Relaxed structures: WIrO4

A uniaxial stress strained WIrO4 along [010]. Positive strain is tensile. Indices refer to the conventional cell of the ordered crystal (Cmmm). On the tetragonal axes of the simpler crystal in which W and Ir aren't told apart, [010] is of the type <110>. The atoms and the rest of the lattice relaxed, so that the only stress is the imposed one.

WIrO4 (Cmmm), relaxed in LDA (Quantum ESPRESSO):
{"group": "Cmmm", "cell": {"a": 6.483, "b": 6.626, "c": 2.996}, "sites": [["Ir", "2a", 0, 0, 0], ["O", "4h", 0.2037, 0, 0.5], ["O", "4i", 0, 0.2997, 0], ["W", "2c", 0, 0.5, 0.5]]}

WIrO4 (Cmmm), relaxed in optB88-vdW (VASP):
{"group": "Cmmm", "cell": {"a": 6.585, "b": 6.729, "c": 3.061}, "sites": [["Ir", "2a", 0, 0, 0], ["O", "4h", 0.2052, 0, 0.5], ["O", "4i", 0, 0.3026, 0], ["W", "2c", 0, 0.5, 0.5]]}

WIrO4 (Cmmm), relaxed in PW91 (SIESTA):
{"group": "Cmmm", "cell": {"a": 6.58, "b": 6.719, "c": 3.057}, "sites": [["Ir", "2a", 0, 0, 0], ["O", "4h", 0.2046, 0, 0.5], ["O", "4i", 0, 0.3022, 0], ["W", "2c", 0, 0.5, 0.5]]}

WIrO4 (Cmmm), -0.8% uniaxial strain along [010], relaxed in LDA (Quantum ESPRESSO):
{"group": "Cmmm", "cell": {"a": 6.471, "b": 6.575, "c": 3.011}, "sites": [["Ir", "2a", 0, 0, 0], ["O", "4h", 0.203, 0, 0.5], ["O", "4i", 0, 0.3005, 0], ["W", "2c", 0, 0.5, 0.5]]}

WIrO4 (Cmmm), -0.8% uniaxial strain along [010], relaxed in optB88-vdW (VASP):
{"group": "Cmmm", "cell": {"a": 6.574, "b": 6.676, "c": 3.077}, "sites": [["Ir", "2a", 0, 0, 0], ["O", "4h", 0.2045, 0, 0.5], ["O", "4i", 0, 0.3033, 0], ["W", "2c", 0, 0.5, 0.5]]}

WIrO4 (Cmmm), -0.8% uniaxial strain along [010], relaxed in PW91 (SIESTA):
{"group": "Cmmm", "cell": {"a": 6.568, "b": 6.666, "c": 3.074}, "sites": [["Ir", "2a", 0, 0, 0], ["O", "4h", 0.2039, 0, 0.5], ["O", "4i", 0, 0.303, 0], ["W", "2c", 0, 0.5, 0.5]]}

WIrO4 (Cmmm), -1.6% uniaxial strain along [010], relaxed in LDA (Quantum ESPRESSO):
{"group": "Cmmm", "cell": {"a": 6.457, "b": 6.522, "c": 3.029}, "sites": [["Ir", "2a", 0, 0, 0], ["O", "4h", 0.2021, 0, 0.5], ["O", "4i", 0, 0.3015, 0], ["W", "2c", 0, 0.5, 0.5]]}

WIrO4 (Cmmm), -1.6% uniaxial strain along [010], relaxed in optB88-vdW (VASP):
{"group": "Cmmm", "cell": {"a": 6.563, "b": 6.622, "c": 3.094}, "sites": [["Ir", "2a", 0, 0, 0], ["O", "4h", 0.2038, 0, 0.5], ["O", "4i", 0, 0.3041, 0], ["W", "2c", 0, 0.5, 0.5]]}

WIrO4 (Cmmm), -1.6% uniaxial strain along [010], relaxed in PW91 (SIESTA):
{"group": "Cmmm", "cell": {"a": 6.558, "b": 6.612, "c": 3.089}, "sites": [["Ir", "2a", 0, 0, 0], ["O", "4h", 0.2033, 0, 0.5], ["O", "4i", 0, 0.3037, 0], ["W", "2c", 0, 0.5, 0.5]]}

WIrO4 (Cmmm), -2.4% uniaxial strain along [010], relaxed in LDA (Quantum ESPRESSO):
{"group": "Cmmm", "cell": {"a": 6.444, "b": 6.469, "c": 3.048}, "sites": [["Ir", "2a", 0, 0, 0], ["O", "4h", 0.2013, 0, 0.5], ["O", "4i", 0, 0.3026, 0], ["W", "2c", 0, 0.5, 0.5]]}

WIrO4 (Cmmm), -2.4% uniaxial strain along [010], relaxed in optB88-vdW (VASP):
{"group": "Cmmm", "cell": {"a": 6.552, "b": 6.568, "c": 3.11}, "sites": [["Ir", "2a", 0, 0, 0], ["O", "4h", 0.2031, 0, 0.5], ["O", "4i", 0, 0.305, 0], ["W", "2c", 0, 0.5, 0.5]]}

WIrO4 (Cmmm), -2.4% uniaxial strain along [010], relaxed in PW91 (SIESTA):
{"group": "Cmmm", "cell": {"a": 6.546, "b": 6.558, "c": 3.106}, "sites": [["Ir", "2a", 0, 0, 0], ["O", "4h", 0.2026, 0, 0.5], ["O", "4i", 0, 0.3046, 0], ["W", "2c", 0, 0.5, 0.5]]}

WIrO4 (Cmmm), -2.4% uniaxial strain along [010], other dimensions held, relaxed in LDA (Quantum ESPRESSO):
{"group": "Cmmm", "cell": {"a": 6.469, "b": 6.483, "c": 2.994}, "sites": [["Ir", "2a", 0, 0, 0], ["O", "4g", 0.1996, 0.5, 0], ["O", "4j", 0, 0.2035, 0.5], ["W", "2c", 0, 0.5, 0.5]]}

WIrO4 (Cmmm), -2.4% uniaxial strain along [010], other dimensions held, relaxed in optB88-vdW (VASP):
{"group": "Cmmm", "cell": {"a": 6.568, "b": 6.585, "c": 3.061}, "sites": [["Ir", "2a", 0, 0, 0], ["O", "4g", 0.1969, 0.5, 0], ["O", "4j", 0, 0.2048, 0.5], ["W", "2c", 0, 0.5, 0.5]]}

WIrO4 (Cmmm), -2.4% uniaxial strain along [010], other dimensions held, relaxed in PW91 (SIESTA):
{"group": "Cmmm", "cell": {"a": 6.558, "b": 6.58, "c": 3.057}, "sites": [["Ir", "2a", 0, 0, 0], ["O", "4g", 0.1973, 0.5, 0], ["O", "4j", 0, 0.2044, 0.5], ["W", "2c", 0, 0.5, 0.5]]}
